Relaxed structures: Cd2GeSiP4

In Cd2GeSiP4, a fraction x of the Cd atoms was replaced by Hg. Every composition used one cell of 8 atoms with 2 of these sites, and the atoms and the lattice relaxed.

Cd2GeSiP4 (I-4), relaxed in HSE06 (VASP):
{"group": "I-4", "cell": {"a": 5.725, "c": 10.651}, "sites": [["Cd", "2a", 0, 0, 0], ["Cd", "2d", 0, 0.5, 0.75], ["Ge", "2b", 0, 0, 0.5], ["P", "8g", 0.209, 0.2561, 0.372], ["Si", "2c", 0, 0.5, 0.25]]}

Cd2GeSiP4 (I-4), relaxed in LDA (GPAW):
{"group": "I-4", "cell": {"a": 5.618, "c": 10.63}, "sites": [["Cd", "2a", 0, 0, 0], ["Cd", "2d", 0, 0.5, 0.75], ["Ge", "2b", 0, 0, 0.5], ["P", "8g", 0.2164, 0.2562, 0.372], ["Si", "2c", 0, 0.5, 0.25]]}

Cd2GeSiP4 (I-4), relaxed in BEEF-vdW (VASP):
{"group": "I-4", "cell": {"a": 5.801, "c": 10.757}, "sites": [["Cd", "2a", 0, 0, 0], ["Cd", "2d", 0, 0.5, 0.75], ["Ge", "2b", 0, 0, 0.5], ["P", "8g", 0.2085, 0.2574, 0.3714], ["Si", "2c", 0, 0.5, 0.25]]}

Cd2GeSiP4 (I-4), relaxed in r2SCAN+rVV10 (VASP):
{"group": "I-4", "cell": {"a": 5.715, "c": 10.618}, "sites": [["Cd", "2a", 0, 0, 0], ["Cd", "2d", 0, 0.5, 0.75], ["Ge", "2b", 0, 0, 0.5], ["P", "8g", 0.2102, 0.2564, 0.3718], ["Si", "2c", 0, 0.5, 0.25]]}

CdHgGeSiP4 (I-4), relaxed in PBEsol (VASP):
{"group": "I-4", "cell": {"a": 5.672, "c": 10.705}, "sites": [["Cd", "2d", 0, 0.5, 0.75], ["Ge", "2b", 0, 0, 0.5], ["Hg", "2a", 0, 0, 0], ["P", "8g", 0.2142, 0.2559, 0.3719], ["Si", "2c", 0, 0.5, 0.25]]}

CdHgGeSiP4 (I-4), relaxed in r2SCAN (VASP):
{"group": "I-4", "cell": {"a": 5.712, "c": 10.688}, "sites": [["Cd", "2d", 0, 0.5, 0.75], ["Ge", "2b", 0, 0, 0.5], ["Hg", "2a", 0, 0, 0], ["P", "8g", 0.2107, 0.2561, 0.3719], ["Si", "2c", 0, 0.5, 0.25]]}

CdHgGeSiP4 (I-4), relaxed in LDA (GPAW):
{"group": "I-4", "cell": {"a": 5.618, "c": 10.658}, "sites": [["Cd", "2d", 0, 0.5, 0.75], ["Ge", "2b", 0, 0, 0.5], ["Hg", "2a", 0, 0, 0], ["P", "8g", 0.2164, 0.2553, 0.3716], ["Si", "2c", 0, 0.5, 0.25]]}

CdHgGeSiP4 (I-4), relaxed in BEEF-vdW (VASP):
{"group": "I-4", "cell": {"a": 5.798, "c": 10.788}, "sites": [["Cd", "2d", 0, 0.5, 0.75], ["Ge", "2b", 0, 0, 0.5], ["Hg", "2a", 0, 0, 0], ["P", "8g", 0.2085, 0.2566, 0.371], ["Si", "2c", 0, 0.5, 0.25]]}

CdHgGeSiP4 (I-4), relaxed in r2SCAN+rVV10 (VASP):
{"group": "I-4", "cell": {"a": 5.697, "c": 10.657}, "sites": [["Cd", "2d", 0, 0.5, 0.75], ["Ge", "2b", 0, 0, 0.5], ["Hg", "2a", 0, 0, 0], ["P", "8g", 0.2113, 0.2562, 0.3718], ["Si", "2c", 0, 0.5, 0.25]]}

Hg2GeSiP4 (I-4), relaxed in PBEsol (VASP):
{"group": "I-4", "cell": {"a": 5.655, "c": 10.764}, "sites": [["Ge", "2b", 0, 0, 0.5], ["Hg", "2a", 0, 0, 0], ["Hg", "2d", 0, 0.5, 0.75], ["P", "8g", 0.2152, 0.2562, 0.372], ["Si", "2c", 0, 0.5, 0.25]]}

Hg2GeSiP4 (I-4), relaxed in LDA (GPAW):
{"group": "I-4", "cell": {"a": 5.613, "c": 10.71}, "sites": [["Ge", "2b", 0, 0, 0.5], ["Hg", "2a", 0, 0, 0], ["Hg", "2d", 0, 0.5, 0.75], ["P", "8g", 0.2164, 0.2562, 0.372], ["Si", "2c", 0, 0.5, 0.25]]}

Hg2GeSiP4 (I-4), relaxed in BEEF-vdW (VASP):
{"group": "I-4", "cell": {"a": 5.793, "c": 10.835}, "sites": [["Ge", "2b", 0, 0, 0.5], ["Hg", "2a", 0, 0, 0], ["Hg", "2d", 0, 0.5, 0.75], ["P", "8g", 0.2086, 0.2576, 0.3714], ["Si", "2c", 0, 0.5, 0.25]]}
